Orthorhombic AgInSn from first principles

The starting structure is a calculated one from the Alexandria database (agm003031707).

Our DFT code relaxed the cell in r2SCAN, with our DFT code's soft PAW datasets, plane waves to 500 eV, Gaussian smearing of 0.1 eV. A copy was also relaxed with PBEsol (our DFT code).

Computing times, on virtual CPUs of a shared Intel Xeon server
Method | k-points | One run
r2SCAN (our DFT code) | 12×6×6 | 4.5 min on 1 CPU
PBEsol (our DFT code) | 12×6×6 | 2.8 min on 1 CPU
TM (VASP) | 12×6×6 | not given
r2SCAN+D3(BJ) (our DFT code) | 12×6×6 | 4.2 min on 2 CPUs
HSE06 (our DFT code) | 10×5×5 | 3.4 min on 4 CPUs
HISS (our DFT code) | 10×5×5 | 3.3 min on 4 CPUs
One run is the wall time to compute the 6-atom cell from scratch, at fixed geometry with those k-points, plus any analysis of its bands, orbitals and charges, which differs between methods.

The plasma energy is the unscreened one, from the bands' slopes on the Fermi surface, which was sampled on a fine grid of its own, and not on the k-mesh. It is not the plasmon's energy, which is shifted by transitions between bands. Among metals that have been measured, Drude fits to optical data mostly come within 10% of such values for simple and noble metals. They are up to about 40% lower for transition metals and their compounds, and lower still for strongly correlated ones. The mean over directions is a root mean square. The product ρλ of resistivity and mean free path follows from the Fermi surface alone, which was sampled on a fine grid of its own, and not on the k-mesh. It assumes one mean free path λ for all electrons, and gives neither ρ nor λ by itself. The smaller it is, the less resistivity a thin film's or wire's surfaces add. As a guide to real films it is rough: among metals that have been measured, fits to resistivity against thickness match it for some, and are larger for most, at times tenfold. The mean over directions is a harmonic one.

Property | Method and value
Formation energy (eV/atom) | r2SCAN gives 0.041, PBEsol gives −0.014
Volume per atom (Å³) | r2SCAN gives 23.26, PBEsol gives 22.60
Drude plasma energy (mean over directions), in eV | r2SCAN gives 6.11, PBEsol gives 6.21
Resistivity times mean free path, ρλ (mean over directions), in 10⁻¹⁶ Ω m² | r2SCAN gives 13.8, PBEsol gives 12.8

It has no band gap in r2SCAN. It has none in HSE06 or HISS either.

At 0 K, PBEsol finds no imaginary vibration in a supercell of 96 atoms. In r2SCAN it is unstable against its elements.

{"space_group": "Pmc21 (No. 26)", "abc_angstrom": [3.025, 6.758, 6.827], "angles": [90, 90, 90], "sites": [["Ag", "2a", 0, 0.2327, 0.9977], ["In", "2b", 0.5, 0.1063, 0.649], ["Sn", "2b", 0.5, 0.4152, 0.3385]]}